Monoclinic HgAlInS2Te2 from first principles

This crystal was derived from CdGa2S2Te2 (C2; itself made from CdGa2S4 by substitution) by replacing 50% of the Ga by Al in an ordered pattern, then replacing Ga by In, then replacing Cd by Hg.

How was it computed?
We optimised the atoms and lattice with plane-wave r2SCAN in VASP, keeping the symmetry. We then ran the hybrid HSE06@PBE (GPAW) on the result. For comparison we relaxed it with PBEsol (VASP).

Computing times, on virtual CPUs of a shared Intel Xeon server
Method | k-points | One run
r2SCAN (VASP) | 5×5×6 | not given
r2SCAN (GPAW) | 5×5×6 | 5.6 min on 6 CPUs
PBEsol (VASP) | 5×5×6 | not given
mBJ (VASP) | 5×5×6 | not given
HSE06@PBE (GPAW) | 3×3×4 | 4 min on 2 CPUs
One run is the wall time to compute the 7-atom cell from scratch, at fixed geometry with those k-points, plus any analysis of its bands, orbitals and charges, which differs between methods.

Spin-orbit coupling is left out of the properties listed below, though the crystal holds Hg and Te. The formation energy's elemental references include the S8 molecule.

Where are the atoms?
Monoclinic, C2 (No. 5), with a = 8.416 Å, b = 11.050 Å, c = 6.093 Å, β = 132.6°
S 4c (0.282, 0.8573, 0.051)
Al 2b (0, 0.2646, 1/2)
In 2a (0, 0.4864, 0)
Hg 2a (0, 0.9985, 0)
Te 4c (0.272, 0.1429, 0.510)

Al has 2 S at 2.26 and 2 Te at 2.62 Å; In has 2 S at 2.51 and 2 Te at 2.80 Å; Hg has 2 S at 2.67 and 2 Te at 2.80 Å.

What does the calculation predict?
Property | r2SCAN | HSE06@PBE | PBEsol
Band gap (eV) | 1.17 | 1.51 | 0.73
Formation energy (eV/atom) | −0.604 | n/a | −0.458
Volume per atom (Å³) | 29.77 | n/a | 28.60
Harmonic-mean electron mass (m_e) | 0.179 | n/a | n/a
Harmonic-mean hole mass (m_e) | 0.34 | n/a | 0.24

In r2SCAN the gap is direct; the valence edge is mainly Te p and S p.

What is known of its stability?
At 0 K, PBEsol finds no imaginary vibration at the zone centre.